Relaxed structures: Cs2NaLuCl6

In Cs2NaLuCl6, every Cl atom was replaced by Br or I. Each began in the structure of Cs2NaLuCl6, and the atoms and the lattice relaxed within its symmetry.

Cs2NaLuCl6 (Fm-3m), relaxed in HSE06 (VASP):
{"group": "Fm-3m", "cell": {"a": 10.766}, "sites": [["Cl", "24e", 0, 0, 0.2592], ["Cs", "8c", 0.25, 0.25, 0.25], ["Lu", "4b", 0, 0, 0.5], ["Na", "4a", 0, 0, 0]]}

Cs2NaLuCl6 (Fm-3m), relaxed in r2SCAN (VASP):
{"group": "Fm-3m", "cell": {"a": 10.649}, "sites": [["Cl", "24e", 0, 0, 0.2576], ["Cs", "8c", 0.25, 0.25, 0.25], ["Lu", "4b", 0, 0, 0.5], ["Na", "4a", 0, 0, 0]]}

Cs2NaLuCl6 (Fm-3m), relaxed in N12 (VASP):
{"group": "Fm-3m", "cell": {"a": 10.679}, "sites": [["Cl", "24e", 0, 0, 0.2597], ["Cs", "8c", 0.25, 0.25, 0.25], ["Lu", "4b", 0, 0, 0.5], ["Na", "4a", 0, 0, 0]]}

Cs2NaLuBr6 (Fm-3m), relaxed in PBEsol (VASP):
{"group": "Fm-3m", "cell": {"a": 11.145}, "sites": [["Br", "24e", 0, 0, 0.2569], ["Cs", "8c", 0.25, 0.25, 0.25], ["Lu", "4b", 0, 0, 0.5], ["Na", "4a", 0, 0, 0]]}

Cs2NaLuBr6 (Fm-3m), relaxed in r2SCAN (VASP):
{"group": "Fm-3m", "cell": {"a": 11.244}, "sites": [["Br", "24e", 0, 0, 0.2568], ["Cs", "8c", 0.25, 0.25, 0.25], ["Lu", "4b", 0, 0, 0.5], ["Na", "4a", 0, 0, 0]]}

Cs2NaLuBr6 (Fm-3m), relaxed in N12 (VASP):
{"group": "Fm-3m", "cell": {"a": 11.273}, "sites": [["Br", "24e", 0, 0, 0.2586], ["Cs", "8c", 0.25, 0.25, 0.25], ["Lu", "4b", 0, 0, 0.5], ["Na", "4a", 0, 0, 0]]}

Cs2NaLuI6 (Fm-3m), unstable to distortion according to a learned potential, relaxed in PBEsol (VASP):
{"group": "Fm-3m", "cell": {"a": 12.008}, "sites": [["Cs", "8c", 0.25, 0.25, 0.25], ["I", "24e", 0, 0, 0.256], ["Lu", "4b", 0, 0, 0.5], ["Na", "4a", 0, 0, 0]]}

Cs2NaLuI6 (Fm-3m), unstable to distortion according to a learned potential, relaxed in r2SCAN (VASP):
{"group": "Fm-3m", "cell": {"a": 12.175}, "sites": [["Cs", "8c", 0.25, 0.25, 0.25], ["I", "24e", 0, 0, 0.2564], ["Lu", "4b", 0, 0, 0.5], ["Na", "4a", 0, 0, 0]]}

Cs2NaLuI6 (Fm-3m), unstable to distortion according to a learned potential, relaxed in N12 (VASP):
{"group": "Fm-3m", "cell": {"a": 12.174}, "sites": [["Cs", "8c", 0.25, 0.25, 0.25], ["I", "24e", 0, 0, 0.2578], ["Lu", "4b", 0, 0, 0.5], ["Na", "4a", 0, 0, 0]]}

Cs2NaLuBr6 (Fm-3m), held on the lattice of Cs2NaLuCl6, relaxed in HSE06 (VASP):
{"group": "Fm-3m", "cell": {"a": 10.768}, "sites": [["Br", "24e", 0, 0, 0.2518], ["Cs", "8c", 0.25, 0.25, 0.25], ["Lu", "4b", 0, 0, 0.5], ["Na", "4a", 0, 0, 0]]}

Cs2NaLuBr6 (Fm-3m), held on the lattice of Cs2NaLuCl6, relaxed in PBEsol (VASP):
{"group": "Fm-3m", "cell": {"a": 10.575}, "sites": [["Br", "24e", 0, 0, 0.2508], ["Cs", "8c", 0.25, 0.25, 0.25], ["Lu", "4b", 0, 0, 0.5], ["Na", "4a", 0, 0, 0]]}

Cs2NaLuBr6 (Fm-3m), held on the lattice of Cs2NaLuCl6, relaxed in r2SCAN (VASP):
{"group": "Fm-3m", "cell": {"a": 10.649}, "sites": [["Br", "24e", 0, 0, 0.2507], ["Cs", "8c", 0.25, 0.25, 0.25], ["Lu", "4b", 0, 0, 0.5], ["Na", "4a", 0, 0, 0]]}

Cs2NaLuBr6 (Fm-3m), held on the lattice of Cs2NaLuCl6, relaxed in N12 (VASP):
{"group": "Fm-3m", "cell": {"a": 10.679}, "sites": [["Br", "24e", 0, 0, 0.2521], ["Cs", "8c", 0.25, 0.25, 0.25], ["Lu", "4b", 0, 0, 0.5], ["Na", "4a", 0, 0, 0]]}
